Relaxed structures: ZnPt17Si9

A second Zn atom was put on Pt sites at different distances from the first, in Zn-doped Pt2Si. All runs used one cell of 27 atoms, in which the atoms and the lattice relaxed.

ZnPt17Si9 (Cm), relaxed in PBEsol:
{"group": "Cm", "cell": {"a": 9.554, "b": 11.37, "c": 7.368, "beta": 104.22}, "sites": [["Pt", "2a", 0.0479, 0.5, 0.9432], ["Pt", "2a", 0.2052, 0, 0.5906], ["Pt", "2a", 0.2557, 0, 0.9849], ["Pt", "2a", 0.3535, 0.5, 0.2515], ["Pt", "2a", 0.4245, 0.5, 0.6537], ["Pt", "4b", 0.0656, 0.1887, 0.8701], ["Pt", "4b", 0.1125, 0.1367, 0.2613], ["Pt", "4b", 0.2332, 0.3214, 0.5121], ["Pt", "4b", 0.2894, 0.3544, 0.9237], ["Pt", "4b", 0.4094, 0.1762, 0.2019], ["Pt", "4b", 0.458, 0.1361, 0.5947], ["Si", "2a", 0.1704, 0.5, 0.6842], ["Si", "2a", 0.3233, 0, 0.3375], ["Si", "2a", 0.4942, 0.5, 0.0037], ["Si", "4b", 0.0036, 0.1685, 0.5109], ["Si", "4b", 0.1649, 0.3261, 0.1587], ["Si", "4b", 0.331, 0.1624, 0.8303], ["Zn", "2a", 0.0899, 0.5, 0.3231]]}

Zn2Pt16Si9 (P1), close pair, relaxed in PBEsol:
27
Lattice="3.4858 5.959 3.3593 6.6638 0.1482 -3.318 -3.1958 5.758 -3.3102" pbc="T T T"
Si 3.49 5.874 -6.498
Pt 4.56 7.823 -5.105
Pt 4.136 4.182 -4.773
Pt 1.587 5.734 -4.701
Pt 6.112 6.041 -3.513
Si 3.7 6.224 -3.437
Pt 5.355 2.124 -3.254
Pt 5.566 9.682 -3.269
Zn 2.103 3.569 -3.203
Pt 2.117 8.039 -3.168
Pt -0.683 5.304 -3.121
Zn 1.537 5.857 -1.882
Pt 4.37 4.425 -1.815
Si 6.77 4.201 -1.69
Pt 8.33 6.023 -1.721
Si 6.927 7.883 -1.714
Si 3.468 9.856 -1.71
Pt 1.147 1.653 -1.623
Pt 4.569 7.736 -1.579
Si 3.508 2.04 -1.473
Si -0.129 3.675 -1.407
Si 0.223 7.997 -1.444
Pt 2.082 3.912 -0.303
Si 3.586 6.022 -0.053
Pt 6.079 5.919 0.023
Pt 2.257 8.076 -0.005
Pt 4.268 4.446 1.642

Zn2Pt16Si9 (Cm), middle pair, relaxed in PBEsol:
{"group": "Cm", "cell": {"a": 9.501, "b": 11.518, "c": 7.353, "beta": 105.01}, "sites": [["Pt", "2a", 0.0463, 0.5, 0.9452], ["Pt", "2a", 0.1891, 0, 0.5871], ["Pt", "2a", 0.2556, 0, 0.9866], ["Pt", "2a", 0.3643, 0.5, 0.2701], ["Pt", "4b", 0.0667, 0.1792, 0.8501], ["Pt", "4b", 0.1174, 0.1442, 0.2595], ["Pt", "4b", 0.2409, 0.336, 0.5149], ["Pt", "4b", 0.2918, 0.3579, 0.9234], ["Pt", "4b", 0.4081, 0.1766, 0.2024], ["Pt", "4b", 0.4516, 0.1353, 0.5986], ["Si", "2a", 0.1614, 0.5, 0.6848], ["Si", "2a", 0.3189, 0, 0.3418], ["Si", "2a", 0.4979, 0.5, 0.0189], ["Si", "4b", 0.1671, 0.3298, 0.1585], ["Si", "4b", 0.3342, 0.1649, 0.8407], ["Si", "4b", 0.4989, 0.3233, 0.4969], ["Zn", "2a", 0.085, 0.5, 0.3192], ["Zn", "2a", 0.4282, 0.5, 0.6562]]}

Zn2Pt16Si9 (P1), far pair, relaxed in PBEsol:
27
Lattice="3.3719 5.7557 3.7492 6.5108 -0.1169 -3.3392 -3.4446 5.6226 -3.481" pbc="T T T"
Pt 1.442 5.382 -5.177
Pt 3.756 7.293 -5.128
Pt 3.944 3.94 -5.027
Pt 5.214 1.722 -3.676
Pt -1.015 6.004 -3.516
Pt 5.654 5.905 -3.418
Si 3.091 5.572 -3.346
Pt 1.693 7.598 -3.265
Pt 5.229 8.932 -3.202
Pt 1.125 4.114 -2.823
Zn 0.978 1.57 -1.967
Pt 4.229 3.94 -1.894
Si 3.493 1.728 -1.755
Si -0.349 7.711 -1.815
Si 6.581 7.372 -1.604
Pt 3.97 6.96 -1.44
Pt 1.066 9.687 -1.432
Si 3.381 9.274 -1.253
Zn 1.494 6.055 -1.072
Si 6.444 3.789 -0.899
Si -0.253 3.888 -0.912
Pt 2.025 3.314 -0.275
Si 3.624 5.175 0.133
Si -0.006 11.201 0.156
Pt 5.988 5.931 0.309
Pt 2.297 8.025 0.554
Pt 1.562 5.433 1.573
